Relaxed structures: BN

In BN, every N atom was replaced by P, As or Sb. Each began in the structure of BN, and the atoms and the lattice relaxed within its symmetry.

BSb (P63/mmc), relaxed in rev-vdW-DF2 (Quantum ESPRESSO) (doubtful):
{"group": "P6_3/mmc", "cell": {"a": 3.728, "c": 7.778}, "sites": [["B", "2b", 0, 0, 0.25], ["Sb", "2d", "1/3", "2/3", 0.75]]}
